Relaxed structures: ZrPS

One point defect at a time was put into ZrPS: S vacancy; Zr interstitial; N interstitial. The perfect cell has 30 atoms. Its lattice was held, and the atoms relaxed.

ZrPS (C2/m), relaxed in r2SCAN (VASP):
{"group": "C2/m", "cell": {"a": 6.072, "b": 12.399, "c": 3.577, "beta": 126.09}, "sites": [["P", "4i", 0.2268, 0, 0.2272], ["S", "4h", 0, 0.2132, 0.5], ["Zr", "4g", 0, 0.3661, 0]]}

ZrPS (C2/m), relaxed in PBEsol (VASP):
{"group": "C2/m", "cell": {"a": 6.01, "b": 12.234, "c": 3.501, "beta": 125.63}, "sites": [["P", "4i", 0.2284, 0, 0.2285], ["S", "4h", 0, 0.2099, 0.5], ["Zr", "4g", 0, 0.3661, 0]]}

A neutral S vacancy in ZrPS (C2/m), 30-atom cell, relaxed in r2SCAN (VASP):
{"group": "C2", "cell": {"a": 11.799, "b": 12.399, "c": 8.675, "beta": 120.98}, "sites": [["P", "4c", 0.0064, 0.6987, 0.7637], ["P", "4c", 0.092, 0.1997, 0.6355], ["P", "4c", 0.1076, 0.2013, 0.1603], ["P", "4c", 0.1877, 0.6961, 0.0397], ["P", "4c", 0.2091, 0.7015, 0.5669], ["S", "2a", 0, 0.9129, 0], ["S", "4c", 0.095, 0.4157, 0.3849], ["S", "4c", 0.0969, 0.9885, 0.3975], ["S", "4c", 0.1982, 0.4853, 0.7979], ["S", "4c", 0.2105, 0.9151, 0.8075], ["Zr", "2b", 0, 0.569, 0.5], ["Zr", "2b", 0, 0.8334, 0.5], ["Zr", "4c", 0.1029, 0.0658, 0.9028], ["Zr", "4c", 0.1057, 0.3248, 0.8946], ["Zr", "4c", 0.1998, 0.8342, 0.3052], ["Zr", "4c", 0.2063, 0.5708, 0.3132]]}

A neutral S vacancy in ZrPS (C2/m), 30-atom cell, relaxed in PBEsol (VASP):
{"group": "C2", "cell": {"a": 11.584, "b": 12.234, "c": 8.538, "beta": 120.15}, "sites": [["P", "4c", 0.0063, 0.699, 0.7631], ["P", "4c", 0.0925, 0.1997, 0.6369], ["P", "4c", 0.1072, 0.2009, 0.1602], ["P", "4c", 0.1889, 0.6971, 0.0398], ["P", "4c", 0.2087, 0.7011, 0.5654], ["S", "2a", 0, 0.9105, 0], ["S", "4c", 0.0954, 0.4118, 0.3885], ["S", "4c", 0.0984, 0.9917, 0.3986], ["S", "4c", 0.1977, 0.4888, 0.7995], ["S", "4c", 0.2079, 0.9115, 0.8056], ["Zr", "2b", 0, 0.5684, 0.5], ["Zr", "2b", 0, 0.8347, 0.5], ["Zr", "4c", 0.1022, 0.0661, 0.9018], ["Zr", "4c", 0.1044, 0.3274, 0.8963], ["Zr", "4c", 0.2003, 0.8348, 0.3044], ["Zr", "4c", 0.204, 0.5683, 0.3091]]}

A neutral Zr interstitial in ZrPS (C2/m), 30-atom cell, relaxed in r2SCAN (VASP):
{"group": "C2/m", "cell": {"a": 11.799, "b": 12.399, "c": 8.675, "beta": 120.98}, "sites": [["P", "4i", 0.0107, 0.5, 0.285], ["P", "4i", 0.0949, 0, 0.6465], ["P", "4i", 0.1015, 0, 0.1508], ["P", "4i", 0.2088, 0.5, 0.5627], ["P", "4i", 0.2269, 0.5, 0.0676], ["S", "4g", 0, 0.2942, 0], ["S", "8j", 0.0979, 0.2125, 0.3933], ["S", "8j", 0.1996, 0.2884, 0.8018], ["Zr", "2b", 0, 0.5, 0], ["Zr", "4h", 0, 0.3632, 0.5], ["Zr", "8j", 0.0956, 0.1335, 0.8999], ["Zr", "8j", 0.2148, 0.3651, 0.3178]]}

A neutral Zr interstitial in ZrPS (C2/m), 30-atom cell, relaxed in PBEsol (VASP):
31
Lattice="5.2517 2.4426 -6.1168 5.2517 2.4426 6.1168 7.0022 -4.8853 0" pbc="T T T"
Zr 10.532 0.137 -4.479
Zr 7.002 0 -4.44
S 10.503 -2.443 -3.615
S 6.978 2.456 -3.575
S 5.223 0.036 -2.572
S 8.782 -0.036 -2.572
S 12.278 -0.013 -2.571
Zr 8.8 -2.411 -1.651
Zr 8.724 2.306 -1.667
Zr 5.205 2.411 -1.651
P 7.183 -3.471 -0.014
P 13.823 -1.415 -0.014
P 7.031 -1.161 -0.014
P 10.518 -1.188 -0.014
P 3.5 -1.114 -0.014
Zr 15.755 0 -0.014
P 10.504 1.114 -0.014
P 3.487 1.188 -0.014
P 6.973 1.161 -0.014
P 13.841 1.416 -0.014
P 10.667 3.47 -0.014
Zr 8.8 -2.411 1.623
Zr 8.724 2.306 1.638
Zr 5.205 2.411 1.623
S 5.223 0.036 2.543
S 8.782 -0.036 2.543
S 12.278 -0.013 2.542
S 6.978 2.456 3.546
S 10.503 -2.443 3.587
Zr 7.002 0 4.411
Zr 10.532 0.137 4.45

A neutral N interstitial in ZrPS (C2/m), 30-atom cell, relaxed in r2SCAN (VASP):
31
Lattice="5.3651 2.4534 -6.1993 5.3651 2.4534 6.1993 7.1535 -4.9068 0" pbc="T T T"
Zr 7.134 -0.053 -4.592
Zr 10.731 -0.034 -4.605
S 7.122 2.399 -3.657
S 10.742 -2.509 -3.567
S 5.388 -0.055 -2.651
S 8.933 -0.09 -2.717
S 12.528 -0.053 -2.7
Zr 8.939 2.34 -1.841
Zr 8.951 -2.492 -1.688
Zr 5.38 2.409 -1.709
P 7.14 -3.739 -0.054
P 3.509 -1.136 -0.054
P 7.143 -1.136 -0.054
P 10.807 -1.147 -0.054
P 14.398 -1.005 -0.054
P 3.563 1.096 -0.054
P 7.123 1.073 -0.054
P 10.777 1.066 -0.054
P 14.318 1.172 -0.054
N 8.94 3.492 -0.054
P 10.632 3.898 -0.054
Zr 8.951 -2.492 1.581
Zr 5.38 2.409 1.602
Zr 8.939 2.34 1.734
S 5.388 -0.055 2.543
S 8.933 -0.09 2.61
S 12.528 -0.053 2.593
S 10.742 -2.509 3.46
S 7.122 2.399 3.55
Zr 7.134 -0.053 4.485
Zr 10.731 -0.034 4.498

A neutral N interstitial in ZrPS (C2/m), 30-atom cell, relaxed in PBEsol (VASP):
31
Lattice="5.2517 2.4426 -6.1168 5.2517 2.4426 6.1168 7.0022 -4.8853 0" pbc="T T T"
Zr 6.981 -0.048 -4.532
Zr 10.5 -0.037 -4.541
S 10.518 -2.494 -3.553
S 6.972 2.393 -3.647
S 5.279 -0.051 -2.573
S 8.74 -0.091 -2.646
S 12.259 -0.048 -2.629
Zr 8.753 2.33 -1.82
Zr 8.763 -2.482 -1.668
Zr 5.269 2.401 -1.686
P 6.999 -3.721 -0.053
P 10.565 -1.151 -0.053
P 3.445 -1.141 -0.053
P 6.998 -1.143 -0.053
P 14.055 -1.022 -0.053
P 3.501 1.097 -0.053
P 6.984 1.072 -0.053
P 10.532 1.066 -0.053
P 13.998 1.168 -0.053
N 8.748 3.494 -0.053
P 10.441 3.861 -0.053
Zr 8.763 -2.482 1.562
Zr 5.269 2.401 1.58
Zr 8.753 2.33 1.714
S 5.279 -0.051 2.467
S 8.74 -0.091 2.54
S 12.259 -0.048 2.523
S 10.518 -2.494 3.447
S 6.972 2.393 3.541
Zr 6.981 -0.048 4.426
Zr 10.5 -0.037 4.435
